Relaxed structures: CaH2CdO2Cl2

One point defect at a time was put into CaH2CdO2Cl2: H vacancy (site 2 of 2); Cd-on-Ca antisite; Ca-on-Cd antisite. The perfect cell has 32 atoms. Its lattice was held, and the atoms relaxed.

CaH2CdO2Cl2 (P3m1), relaxed in HSE06:
{"group": "P3m1", "cell": {"a": 3.767, "c": 10.321}, "sites": [["Ca", "1a", 0, 0, 0.998], ["Cd", "1b", "1/3", "2/3", 0.5018], ["Cl", "1a", 0, 0, 0.6645], ["Cl", "1b", "1/3", "2/3", 0.1704], ["H", "1c", "2/3", "1/3", 0.3362], ["H", "1c", "2/3", "1/3", 0.8282], ["O", "1c", "2/3", "1/3", 0.4297], ["O", "1c", "2/3", "1/3", 0.9216]]}

CaH2CdO2Cl2 (P3m1), relaxed in PBEsol:
{"group": "P3m1", "cell": {"a": 3.741, "c": 9.946}, "sites": [["Ca", "1a", 0, 0, 0.9968], ["Cd", "1b", "1/3", "2/3", 0.5013], ["Cl", "1a", 0, 0, 0.6704], ["Cl", "1b", "1/3", "2/3", 0.1763], ["H", "1c", "2/3", "1/3", 0.3311], ["H", "1c", "2/3", "1/3", 0.823], ["O", "1c", "2/3", "1/3", 0.4299], ["O", "1c", "2/3", "1/3", 0.9215]]}

A neutral H vacancy (site 2 of 2) in CaH2CdO2Cl2 (P3m1), 32-atom cell, spin-polarized, relaxed in HSE06:
{"group": "P3m1", "cell": {"a": 7.535, "c": 10.321}, "sites": [["Ca", "1c", "2/3", "1/3", 0.0006], ["Ca", "3d", 0.1664, 0.3327, 0.0013], ["Cd", "1b", "1/3", "2/3", 0.5016], ["Cd", "3d", 0.3391, 0.1696, 0.4975], ["Cl", "1b", "1/3", "2/3", 0.1725], ["Cl", "1c", "2/3", "1/3", 0.6624], ["Cl", "3d", 0.166, 0.3319, 0.6615], ["Cl", "3d", 0.3343, 0.1671, 0.1725], ["H", "1a", 0, 0, 0.8297], ["H", "3d", 0.0013, 0.5006, 0.8298], ["H", "3d", 0.0021, 0.5011, 0.3335], ["O", "1a", 0, 0, 0.4418], ["O", "1a", 0, 0, 0.9231], ["O", "3d", 0.0007, 0.5003, 0.9232], ["O", "3d", 0.0008, 0.5004, 0.427]]}

A neutral H vacancy (site 2 of 2) in CaH2CdO2Cl2 (P3m1), 32-atom cell, spin-polarized, relaxed in PBEsol:
{"group": "P3m1", "cell": {"a": 7.481, "c": 9.946}, "sites": [["Ca", "1c", "2/3", "1/3", 0.0021], ["Ca", "3d", 0.1664, 0.3327, 0.9985], ["Cd", "1b", "1/3", "2/3", 0.5037], ["Cd", "3d", 0.3365, 0.1683, 0.4949], ["Cl", "1b", "1/3", "2/3", 0.1762], ["Cl", "1c", "2/3", "1/3", 0.6658], ["Cl", "3d", 0.1661, 0.3322, 0.6691], ["Cl", "3d", 0.3321, 0.166, 0.1788], ["H", "1a", 0, 0, 0.8236], ["H", "3d", 0.0062, 0.5031, 0.3287], ["H", "3d", 0.5017, 0.0033, 0.8242], ["O", "1a", 0, 0, 0.443], ["O", "1a", 0, 0, 0.9221], ["O", "3d", 0.0027, 0.5013, 0.4275], ["O", "3d", 0.5006, 0.0012, 0.9227]]}

A neutral H vacancy (site 2 of 2) in CaH2CdO2Cl2 (P3m1), 32-atom cell, spin-polarized, relaxed in r2SCAN:
{"group": "P3m1", "cell": {"a": 7.545, "c": 10.02}, "sites": [["Ca", "1c", "2/3", "1/3", 0.0015], ["Ca", "3d", 0.1664, 0.3327, 0.998], ["Cd", "1b", "1/3", "2/3", 0.5032], ["Cd", "3d", 0.3383, 0.1691, 0.4941], ["Cl", "1b", "1/3", "2/3", 0.1753], ["Cl", "1c", "2/3", "1/3", 0.6657], ["Cl", "3d", 0.1656, 0.3311, 0.6674], ["Cl", "3d", 0.3319, 0.1659, 0.1781], ["H", "1a", 0, 0, 0.8258], ["H", "3d", 0.0063, 0.5032, 0.3307], ["H", "3d", 0.5013, 0.0027, 0.8264], ["O", "1a", 0, 0, 0.4411], ["O", "1a", 0, 0, 0.9222], ["O", "3d", 0.0026, 0.5013, 0.4274], ["O", "3d", 0.5005, 0.0011, 0.9229]]}

A neutral Cd-on-Ca antisite in CaH2CdO2Cl2 (P3m1), 32-atom cell, relaxed in HSE06:
{"group": "P3m1", "cell": {"a": 7.535, "c": 10.321}, "sites": [["Ca", "3d", 0.1663, 0.3326, 0.9933], ["Cd", "1b", "1/3", "2/3", 0.5058], ["Cd", "1c", "2/3", "1/3", 0.014], ["Cd", "3d", 0.3334, 0.1667, 0.5002], ["Cl", "1b", "1/3", "2/3", 0.1631], ["Cl", "1c", "2/3", "1/3", 0.6603], ["Cl", "3d", 0.1661, 0.3323, 0.6654], ["Cl", "3d", 0.3318, 0.1659, 0.1707], ["H", "1a", 0, 0, 0.3356], ["H", "1a", 0, 0, 0.8257], ["H", "3d", 0.004, 0.502, 0.3357], ["H", "3d", 0.5164, 0.0328, 0.8313], ["O", "1a", 0, 0, 0.4292], ["O", "1a", 0, 0, 0.919], ["O", "3d", 0.0021, 0.5011, 0.4292], ["O", "3d", 0.5063, 0.0127, 0.9237]]}

A neutral Cd-on-Ca antisite in CaH2CdO2Cl2 (P3m1), 32-atom cell, relaxed in PBEsol:
{"group": "P3m1", "cell": {"a": 7.481, "c": 9.946}, "sites": [["Ca", "3d", 0.0004, 0.5002, 0.9906], ["Cd", "1a", 0, 0, 0.0179], ["Cd", "1c", "2/3", "1/3", 0.5073], ["Cd", "3d", 0.1666, 0.3332, 0.4989], ["Cl", "1a", 0, 0, 0.6655], ["Cl", "1c", "2/3", "1/3", 0.1679], ["Cl", "3d", 0.0015, 0.5008, 0.6714], ["Cl", "3d", 0.1685, 0.3371, 0.1772], ["H", "1b", "1/3", "2/3", 0.3304], ["H", "1b", "1/3", "2/3", 0.8201], ["H", "3d", 0.2938, 0.1469, 0.8265], ["H", "3d", 0.3397, 0.1698, 0.3306], ["O", "1b", "1/3", "2/3", 0.4292], ["O", "1b", "1/3", "2/3", 0.9187], ["O", "3d", 0.3195, 0.1597, 0.9236], ["O", "3d", 0.3363, 0.1681, 0.4293]]}

A neutral Cd-on-Ca antisite in CaH2CdO2Cl2 (P3m1), 32-atom cell, relaxed in r2SCAN:
{"group": "P3m1", "cell": {"a": 7.545, "c": 10.02}, "sites": [["Ca", "3d", 0.1665, 0.333, 0.9905], ["Cd", "1b", "1/3", "2/3", 0.5061], ["Cd", "1c", "2/3", "1/3", 0.0152], ["Cd", "3d", 0.3337, 0.1669, 0.4975], ["Cl", "1b", "1/3", "2/3", 0.1672], ["Cl", "1c", "2/3", "1/3", 0.6632], ["Cl", "3d", 0.1661, 0.3322, 0.671], ["Cl", "3d", 0.3305, 0.1653, 0.1761], ["H", "1a", 0, 0, 0.3327], ["H", "1a", 0, 0, 0.8227], ["H", "3d", 0.0068, 0.5034, 0.3324], ["H", "3d", 0.5178, 0.0355, 0.8283], ["O", "1a", 0, 0, 0.4294], ["O", "1a", 0, 0, 0.9191], ["O", "3d", 0.0034, 0.5017, 0.429], ["O", "3d", 0.5069, 0.0138, 0.9237]]}

A neutral Ca-on-Cd antisite in CaH2CdO2Cl2 (P3m1), 32-atom cell, relaxed in HSE06:
{"group": "P3m1", "cell": {"a": 7.535, "c": 10.321}, "sites": [["Ca", "1a", 0, 0, 0.4781], ["Ca", "1b", "1/3", "2/3", 0.9889], ["Ca", "3d", 0.3337, 0.1668, 0.0005], ["Cd", "3d", 0.0004, 0.5002, 0.5078], ["Cl", "1a", 0, 0, 0.1777], ["Cl", "1b", "1/3", "2/3", 0.6756], ["Cl", "3d", 0.004, 0.502, 0.1683], ["Cl", "3d", 0.3308, 0.1654, 0.6638], ["H", "1c", "2/3", "1/3", 0.3389], ["H", "1c", "2/3", "1/3", 0.8294], ["H", "3d", 0.1618, 0.3237, 0.8287], ["H", "3d", 0.1865, 0.3731, 0.3345], ["O", "1c", "2/3", "1/3", 0.4323], ["O", "1c", "2/3", "1/3", 0.9228], ["O", "3d", 0.1641, 0.3281, 0.9221], ["O", "3d", 0.1749, 0.3497, 0.4268]]}

A neutral Ca-on-Cd antisite in CaH2CdO2Cl2 (P3m1), 32-atom cell, relaxed in PBEsol:
{"group": "P3m1", "cell": {"a": 7.481, "c": 9.946}, "sites": [["Ca", "1a", 0, 0, 0.4772], ["Ca", "1b", "1/3", "2/3", 0.9896], ["Ca", "3d", 0.3339, 0.1669, 0.9984], ["Cd", "3d", 0.0004, 0.5002, 0.508], ["Cl", "1a", 0, 0, 0.1809], ["Cl", "1b", "1/3", "2/3", 0.6802], ["Cl", "3d", 0.0029, 0.5014, 0.1744], ["Cl", "3d", 0.3288, 0.1644, 0.6705], ["H", "1c", "2/3", "1/3", 0.3347], ["H", "1c", "2/3", "1/3", 0.8234], ["H", "3d", 0.1627, 0.3254, 0.8235], ["H", "3d", 0.1876, 0.3753, 0.3296], ["O", "1c", "2/3", "1/3", 0.4334], ["O", "1c", "2/3", "1/3", 0.9219], ["O", "3d", 0.1646, 0.3293, 0.922], ["O", "3d", 0.1744, 0.3489, 0.4268]]}

A neutral Ca-on-Cd antisite in CaH2CdO2Cl2 (P3m1), 32-atom cell, relaxed in r2SCAN:
{"group": "P3m1", "cell": {"a": 7.545, "c": 10.02}, "sites": [["Ca", "1a", 0, 0, 0.4785], ["Ca", "1b", "1/3", "2/3", 0.9891], ["Ca", "3d", 0.3339, 0.167, 0.9978], ["Cd", "3d", 0.0002, 0.5001, 0.5061], ["Cl", "1a", 0, 0, 0.1806], ["Cl", "1b", "1/3", "2/3", 0.6791], ["Cl", "3d", 0.0023, 0.5011, 0.1732], ["Cl", "3d", 0.3303, 0.1651, 0.6693], ["H", "1c", "2/3", "1/3", 0.3358], ["H", "1c", "2/3", "1/3", 0.8253], ["H", "3d", 0.1629, 0.3257, 0.8256], ["H", "3d", 0.1857, 0.3714, 0.3317], ["O", "1c", "2/3", "1/3", 0.4325], ["O", "1c", "2/3", "1/3", 0.9217], ["O", "3d", 0.1646, 0.3292, 0.922], ["O", "3d", 0.1743, 0.3487, 0.4271]]}
